Computed properties of Rb5LiS6 (Amm2)

Rb5LiS6 was modelled from Na5LiS6 (Amm2; itself made from NaS by substitution) by replacing Na by Rb.

Our DFT code relaxed the cell in PBE, with our DFT code's soft PAW datasets, plane waves to 420 eV, Gaussian smearing of 0.02 eV. That geometry also served for the hybrid HSE06@PBE (GPAW). A copy was also relaxed with the machine-learned potential SevenNet-0+D3(BJ).

Computing times, on virtual CPUs of a shared Intel Xeon (Granite Rapids) server
Method | k-points | One run
PBE (our DFT code) | 5×4×4 | 3.2 min on 1 CPU
r2SCAN (our DFT code) | 5×4×4 | 90 s on 1 CPU
HSE06@PBE (GPAW) | 3×2×2 | not given
SevenNet-0+D3(BJ) | n/a | under 1 s on 1 CPU
One run is the wall time to compute the 12-atom cell from scratch, at fixed geometry with those k-points, plus any analysis of its bands, orbitals and charges, which differs between methods.

A machine-learned potential finds that this structure, once disturbed, distorts and gains at least 47 meV per atom. The HSE06@PBE k-mesh misses a band edge, which was reached by a step of 0.32 eV along the PBE bands. The formation energy's elemental references include the S8 molecule.

The crystal is orthorhombic (Amm2). Its primitive cell in extended XYZ format, in Å:
12
Lattice="6.1405 0 0 0 -7.8954 -4.3202 0 7.8954 -4.3202" pbc="T T T"
Li 3.07 0 -6.258
Rb 0 -2.454 -7.295
Rb 0 2.454 -7.295
Rb 0 0 -2.712
Rb 3.07 -5.05 -5.825
Rb 3.07 5.05 -5.825
S 2.002 0 -8.4
S 4.139 0 -8.4
S 1.077 -2.623 -4.279
S 5.063 -2.623 -4.279
S 5.063 2.623 -4.279
S 1.077 2.623 -4.279

Rb has 6 S at 3.21 to 3.57 Å.

Property | PBE | HSE06@PBE | SevenNet-0+D3(BJ)
Band gap (eV) | 1.39 | 2.47 | n/a
Formation energy (eV/atom) | −0.862 | n/a | −0.990
Volume per atom (Å³) | 34.91 | n/a | 30.31
Harmonic-mean electron mass (m_e) | 0.770 | n/a | n/a

In PBE the gap is indirect; the valence edge is mainly S p; the conduction edge is mainly S p.

At 0 K, SevenNet-0+D3(BJ) finds it unstable, with imaginary vibration at the zone centre (down to 85i cm⁻¹).